Relaxed structures: TaNb

The Nb and Ta atoms of TaNb were arranged in different patterns on the sites that they share. All patterns used one cell of 8 atoms, and the atoms and the lattice relaxed.

TaNb (I41/amd), relaxed in r2SCAN (our DFT code):
{"group": "I4_1/amd", "origin": 2, "cell": {"a": 4.671, "c": 6.612}, "sites": [["Nb", "4a", 0, 0.25, 0.875], ["Ta", "4b", 0, 0.25, 0.375]]}

TaNb (I41/amd), relaxed in PBEsol (our DFT code):
{"group": "I4_1/amd", "origin": 2, "cell": {"a": 4.628, "c": 6.572}, "sites": [["Nb", "4a", 0, 0.25, 0.875], ["Ta", "4b", 0, 0.25, 0.375]]}

TaNb (I41/amd), relaxed in MS1 (VASP):
{"group": "I4_1/amd", "origin": 2, "cell": {"a": 4.637, "c": 6.585}, "sites": [["Nb", "4a", 0, 0.25, 0.875], ["Ta", "4b", 0, 0.25, 0.375]]}

TaNb (I41/amd), relaxed in r2SCAN+SOC (our DFT code):
{"group": "I4_1/amd", "origin": 2, "cell": {"a": 4.67, "c": 6.611}, "sites": [["Nb", "4a", 0, 0.25, 0.875], ["Ta", "4b", 0, 0.25, 0.375]]}

TaNb (P4/mmm), relaxed in r2SCAN (our DFT code):
{"group": "P4/mmm", "cell": {"a": 3.301, "c": 3.308}, "sites": [["Nb", "1a", 0, 0, 0], ["Ta", "1d", 0.5, 0.5, 0.5]]}

TaNb (P4/mmm), relaxed in PBEsol (our DFT code):
{"group": "P4/mmm", "cell": {"a": 3.273, "c": 3.285}, "sites": [["Nb", "1a", 0, 0, 0], ["Ta", "1d", 0.5, 0.5, 0.5]]}

TaNb (P4/mmm), relaxed in MS1 (VASP):
{"group": "P4/mmm", "cell": {"a": 3.279, "c": 3.294}, "sites": [["Nb", "1a", 0, 0, 0], ["Ta", "1d", 0.5, 0.5, 0.5]]}

TaNb (P4/mmm), relaxed in r2SCAN+SOC (our DFT code):
{"group": "P4/mmm", "cell": {"a": 3.302, "c": 3.306}, "sites": [["Nb", "1a", 0, 0, 0], ["Ta", "1d", 0.5, 0.5, 0.5]]}

TaNb (Pmm2), relaxed in MS1 (VASP):
{"group": "Pmm2", "cell": {"a": 4.635, "b": 4.639, "c": 6.587}, "sites": [["Nb", "1a", 0, 0, 0.5001], ["Nb", "1a", 0, 0, 0.9998], ["Nb", "1b", 0, 0.5, 0.7499], ["Nb", "1d", 0.5, 0.5, 0.5001], ["Ta", "1b", 0, 0.5, 0.25], ["Ta", "1c", 0.5, 0, 0.2499], ["Ta", "1c", 0.5, 0, 0.7501], ["Ta", "1d", 0.5, 0.5, 0]]}

TaNb (Pmm2), relaxed in r2SCAN+SOC (our DFT code):
{"group": "Pmm2", "cell": {"a": 4.665, "b": 4.671, "c": 6.615}, "sites": [["Nb", "1a", 0, 0, 0.5006], ["Nb", "1a", 0, 0, 0.9994], ["Nb", "1b", 0, 0.5, 0.7494], ["Nb", "1d", 0.5, 0.5, 0.5008], ["Ta", "1b", 0, 0.5, 0.2505], ["Ta", "1c", 0.5, 0, 0.2506], ["Ta", "1c", 0.5, 0, 0.7494], ["Ta", "1d", 0.5, 0.5, 0.9993]]}

TaNb (P4/nmm), relaxed in r2SCAN (our DFT code):
{"group": "P4/nmm", "origin": 2, "cell": {"a": 3.297, "c": 6.624}, "sites": [["Nb", "2c", 0.25, 0.25, 0.1238], ["Ta", "2c", 0.25, 0.25, 0.626]]}

TaNb (P4/nmm), relaxed in MS1 (VASP):
{"group": "P4/nmm", "origin": 2, "cell": {"a": 3.278, "c": 6.586}, "sites": [["Nb", "2c", 0.25, 0.25, 0.1248], ["Ta", "2c", 0.25, 0.25, 0.6251]]}

TaNb (P4/nmm), relaxed in r2SCAN+SOC (our DFT code):
{"group": "P4/nmm", "origin": 2, "cell": {"a": 3.296, "c": 6.625}, "sites": [["Nb", "2c", 0.25, 0.25, 0.1237], ["Ta", "2c", 0.25, 0.25, 0.6262]]}
